Relaxed structures: Y5LiIn4

Hydrostatic pressure was applied to Y5LiIn4. The atoms and the lattice relaxed at each pressure.

Y5LiIn4 (P4/mmm), at 1 GPa, relaxed in r2SCAN (VASP):
{"group": "P4/mmm", "cell": {"a": 3.618, "c": 19.683}, "sites": [["In", "2h", 0.5, 0.5, 0.1027], ["In", "2h", 0.5, 0.5, 0.3082], ["Li", "1d", 0.5, 0.5, 0.5], ["Y", "1a", 0, 0, 0], ["Y", "2g", 0, 0, 0.2043], ["Y", "2g", 0, 0, 0.4051]]}

Y5LiIn4 (P4/mmm), at 1 GPa, relaxed in PBEsol (VASP):
{"group": "P4/mmm", "cell": {"a": 3.556, "c": 19.594}, "sites": [["In", "2h", 0.5, 0.5, 0.1024], ["In", "2h", 0.5, 0.5, 0.3076], ["Li", "1d", 0.5, 0.5, 0.5], ["Y", "1a", 0, 0, 0], ["Y", "2g", 0, 0, 0.2038], ["Y", "2g", 0, 0, 0.4045]]}

Y5LiIn4 (P4/mmm), at 2 GPa, relaxed in r2SCAN (VASP):
{"group": "P4/mmm", "cell": {"a": 3.593, "c": 19.63}, "sites": [["In", "2h", 0.5, 0.5, 0.1028], ["In", "2h", 0.5, 0.5, 0.3086], ["Li", "1d", 0.5, 0.5, 0.5], ["Y", "1a", 0, 0, 0], ["Y", "2g", 0, 0, 0.2046], ["Y", "2g", 0, 0, 0.4058]]}

Y5LiIn4 (P4/mmm), at 2 GPa, relaxed in PBEsol (VASP):
{"group": "P4/mmm", "cell": {"a": 3.534, "c": 19.522}, "sites": [["In", "2h", 0.5, 0.5, 0.1025], ["In", "2h", 0.5, 0.5, 0.308], ["Li", "1d", 0.5, 0.5, 0.5], ["Y", "1a", 0, 0, 0], ["Y", "2g", 0, 0, 0.2041], ["Y", "2g", 0, 0, 0.4053]]}

Y5LiIn4 (P4/mmm), at 3 GPa, relaxed in r2SCAN (VASP):
{"group": "P4/mmm", "cell": {"a": 3.57, "c": 19.576}, "sites": [["In", "2h", 0.5, 0.5, 0.1029], ["In", "2h", 0.5, 0.5, 0.3089], ["Li", "1d", 0.5, 0.5, 0.5], ["Y", "1a", 0, 0, 0], ["Y", "2g", 0, 0, 0.2049], ["Y", "2g", 0, 0, 0.4065]]}

Y5LiIn4 (P4/mmm), at 3 GPa, relaxed in PBEsol (VASP):
{"group": "P4/mmm", "cell": {"a": 3.514, "c": 19.456}, "sites": [["In", "2h", 0.5, 0.5, 0.1027], ["In", "2h", 0.5, 0.5, 0.3084], ["Li", "1d", 0.5, 0.5, 0.5], ["Y", "1a", 0, 0, 0], ["Y", "2g", 0, 0, 0.2044], ["Y", "2g", 0, 0, 0.4061]]}

Y5LiIn4 (P4/mmm), at 4 GPa, relaxed in r2SCAN (VASP):
{"group": "P4/mmm", "cell": {"a": 3.55, "c": 19.527}, "sites": [["In", "2h", 0.5, 0.5, 0.103], ["In", "2h", 0.5, 0.5, 0.3093], ["Li", "1d", 0.5, 0.5, 0.5], ["Y", "1a", 0, 0, 0], ["Y", "2g", 0, 0, 0.2051], ["Y", "2g", 0, 0, 0.4071]]}

Y5LiIn4 (P4/mmm), at 4 GPa, relaxed in PBEsol (VASP):
{"group": "P4/mmm", "cell": {"a": 3.494, "c": 19.39}, "sites": [["In", "2h", 0.5, 0.5, 0.1028], ["In", "2h", 0.5, 0.5, 0.3089], ["Li", "1d", 0.5, 0.5, 0.5], ["Y", "1a", 0, 0, 0], ["Y", "2g", 0, 0, 0.2047], ["Y", "2g", 0, 0, 0.4068]]}
